Relaxed structures: RuRh4

Films of RuRh4 with (10-11) faces were cut to different thicknesses. Each has the bulk's composition, and bare surfaces. Indices refer to the conventional cell of the ordered crystal (R-3m). On the cubic axes of the simpler crystal in which Ru and Rh aren't told apart, (10-11) is of the type {733}. The in-plane lattice was held at the bulk's, and all atoms relaxed.

RuRh4 (R-3m), relaxed in r2SCAN:
{"group": "R-3m", "cell": {"a": 2.682, "c": 32.914}, "sites": [["Rh", "6c", 0, 0, 0.1999], ["Rh", "6c", 0, 0, 0.399], ["Ru", "3a", 0, 0, 0]]}

RuRh4 (R-3m), relaxed in r2SCAN+SOC:
{"group": "R-3m", "cell": {"a": 2.683, "c": 32.92}, "sites": [["Rh", "6c", 0, 0, 0.1999], ["Rh", "6c", 0, 0, 0.399], ["Ru", "3a", 0, 0, 0]]}

The (10-11) surface of RuRh4 (R-3m), 4.6 Å film, relaxed in r2SCAN:
10
Lattice="11.0797 -0.0007 0 -0.3245 2.6628 0 0 0 17.1454" pbc="T T F"
Rh 8.745 2.417 6.452
Rh 6.397 2.131 7.325
Ru 10.808 1.317 7.521
Rh 4.384 0.534 7.603
Rh 1.934 0.236 8.356
Rh 8.496 1.036 8.789
Rh 6.047 0.737 9.542
Ru 10.378 2.616 9.624
Rh 3.709 1.803 9.821
Rh 1.361 1.517 10.693

The (10-11) surface of RuRh4 (R-3m), 4.6 Å film, relaxed in PBEsol:
10
Lattice="11.0222 -0.001 0 -0.3229 2.6496 0 0 0 17.1454" pbc="T T F"
Rh 8.694 2.404 6.469
Rh 6.359 2.12 7.347
Ru 10.757 1.311 7.521
Rh 4.352 0.53 7.596
Rh 1.925 0.235 8.367
Rh 8.452 1.03 8.778
Rh 6.025 0.734 9.549
Ru 10.319 2.602 9.625
Rh 3.694 1.795 9.798
Rh 1.359 1.51 10.676

The (10-11) surface of RuRh4 (R-3m), 4.6 Å film, relaxed in r2SCAN+SOC:
10
Lattice="11.0821 -0.0007 0 -0.3246 2.6633 0 0 0 17.1454" pbc="T T F"
Rh 8.747 2.418 6.453
Rh 6.399 2.131 7.327
Ru 10.811 1.318 7.521
Rh 4.386 0.535 7.6
Rh 1.935 0.236 8.356
Rh 8.498 1.036 8.789
Rh 6.048 0.737 9.545
Ru 10.38 2.617 9.625
Rh 3.709 1.804 9.818
Rh 1.361 1.517 10.693

The (10-11) surface of RuRh4 (R-3m), 6.9 Å film, relaxed in r2SCAN:
15
Lattice="11.0797 -0.0007 0 -0.3245 2.6628 0 0 0 19.4507" pbc="T T F"
Rh 8.559 2.394 6.63
Rh 4.278 0.521 7.11
Ru 10.723 1.307 7.526
Rh 6.204 2.107 7.846
Rh 1.92 0.234 8.258
Rh 8.499 1.036 8.85
Rh 3.891 1.825 9.302
Ru 10.431 2.623 9.725
Rh 6.215 0.758 10.149
Rh 1.607 1.547 10.6
Rh 8.187 2.349 11.192
Rh 3.902 0.476 11.605
Ru 10.463 1.275 11.925
Rh 5.828 2.062 12.341
Rh 1.547 0.189 12.821

The (10-11) surface of RuRh4 (R-3m), 6.9 Å film, relaxed in PBEsol:
15
Lattice="11.0222 -0.001 0 -0.3229 2.6496 0 0 0 19.4507" pbc="T T F"
Rh 8.506 2.381 6.647
Rh 4.255 0.519 7.114
Ru 10.666 1.3 7.53
Rh 6.17 2.097 7.855
Rh 1.917 0.234 8.268
Rh 8.451 1.03 8.86
Rh 3.876 1.817 9.305
Ru 10.377 2.609 9.725
Rh 6.178 0.753 10.146
Rh 1.602 1.54 10.59
Rh 8.137 2.336 11.183
Rh 3.884 0.473 11.596
Ru 10.41 1.269 11.921
Rh 5.799 2.051 12.337
Rh 1.548 0.189 12.803

The (10-11) surface of RuRh4 (R-3m), 6.9 Å film, relaxed in r2SCAN+SOC:
15
Lattice="11.0821 -0.0007 0 -0.3246 2.6633 0 0 0 19.4507" pbc="T T F"
Rh 8.561 2.395 6.63
Rh 4.279 0.522 7.11
Ru 10.726 1.307 7.525
Rh 6.206 2.108 7.844
Rh 1.922 0.234 8.256
Rh 8.501 1.036 8.851
Rh 3.892 1.826 9.303
Ru 10.433 2.623 9.725
Rh 6.217 0.758 10.148
Rh 1.608 1.547 10.6
Rh 8.187 2.349 11.195
Rh 3.903 0.476 11.607
Ru 10.464 1.275 11.925
Rh 5.83 2.062 12.341
Rh 1.547 0.189 12.821

The (10-11) surface of RuRh4 (R-3m), 9.2 Å film, relaxed in r2SCAN:
20
Lattice="11.0797 -0.0007 0 -0.3245 2.6628 0 0 0 21.756" pbc="T T F"
Rh 8.566 2.395 6.618
Rh 4.283 0.522 7.071
Ru 10.724 1.307 7.528
Rh 6.19 2.106 7.83
Rh 1.934 0.236 8.242
Rh 8.477 1.033 8.837
Rh 3.903 1.827 9.291
Ru 10.47 2.627 9.718
Rh 6.203 0.756 10.195
Rh 1.593 1.545 10.636
Rh 8.189 2.349 11.12
Rh 3.903 0.476 11.561
Ru 10.391 1.267 12.038
Rh 5.879 2.068 12.465
Rh 1.63 0.199 12.919
Rh 8.173 0.996 13.514
Rh 3.592 1.789 13.926
Ru 10.138 2.587 14.228
Rh 5.823 0.71 14.685
Rh 1.216 1.499 15.138

The (10-11) surface of RuRh4 (R-3m), 9.2 Å film, relaxed in PBEsol:
20
Lattice="11.0222 -0.001 0 -0.3229 2.6496 0 0 0 21.756" pbc="T T F"
Rh 8.515 2.382 6.64
Rh 4.259 0.519 7.09
Ru 10.669 1.3 7.538
Rh 6.16 2.095 7.847
Rh 1.929 0.235 8.263
Rh 8.433 1.028 8.85
Rh 3.884 1.818 9.301
Ru 10.409 2.613 9.725
Rh 6.169 0.752 10.192
Rh 1.589 1.538 10.631
Rh 8.143 2.337 11.125
Rh 3.885 0.474 11.564
Ru 10.344 1.261 12.031
Rh 5.847 2.057 12.455
Rh 1.621 0.198 12.906
Rh 8.125 0.99 13.493
Rh 3.572 1.78 13.909
Ru 10.084 2.574 14.218
Rh 5.795 0.706 14.666
Rh 1.216 1.493 15.116

The (10-11) surface of RuRh4 (R-3m), 9.2 Å film, relaxed in r2SCAN+SOC:
20
Lattice="11.0821 -0.0007 0 -0.3246 2.6633 0 0 0 21.756" pbc="T T F"
Rh 8.569 2.396 6.616
Rh 4.285 0.522 7.07
Ru 10.727 1.307 7.528
Rh 6.192 2.106 7.83
Rh 1.935 0.236 8.241
Rh 8.479 1.033 8.836
Rh 3.903 1.827 9.291
Ru 10.472 2.628 9.719
Rh 6.204 0.756 10.194
Rh 1.594 1.546 10.634
Rh 8.19 2.35 11.122
Rh 3.905 0.476 11.562
Ru 10.394 1.267 12.037
Rh 5.881 2.068 12.465
Rh 1.63 0.199 12.92
Rh 8.174 0.996 13.515
Rh 3.592 1.789 13.926
Ru 10.139 2.587 14.228
Rh 5.824 0.71 14.686
Rh 1.216 1.5 15.139
